Relaxed structures: Sr2RuSnO6

The Ru and Sn atoms of Sr2RuSnO6 were arranged in different patterns on the sites that they share. All patterns used one cell of 20 atoms with 4 of these sites, and the atoms and the lattice relaxed.

Sr2RuSnO6 (P4/mcc), spin-polarized, relaxed in PBE (VASP):
{"group": "P4/mcc", "cell": {"a": 5.679, "c": 8.156}, "sites": [["O", "2a", 0, 0, 0.25], ["O", "2c", 0.5, 0.5, 0.25], ["O", "8m", 0.201, 0.3071, 0], ["Ru", "2d", 0.5, 0.5, 0], ["Sn", "2b", 0, 0, 0], ["Sr", "4f", 0, 0.5, 0.25]]}

Sr2RuSnO6 (P4/mbm), spin-polarized, relaxed in PBE (VASP):
{"group": "P4/mbm", "cell": {"a": 5.611, "c": 8.308}, "sites": [["O", "4e", 0, 0, 0.2542], ["O", "4g", 0.1859, 0.3141, 0], ["O", "4h", 0.2086, 0.7086, 0.5], ["Ru", "2b", 0, 0, 0.5], ["Sn", "2a", 0, 0, 0], ["Sr", "4f", 0, 0.5, 0.2597]]}
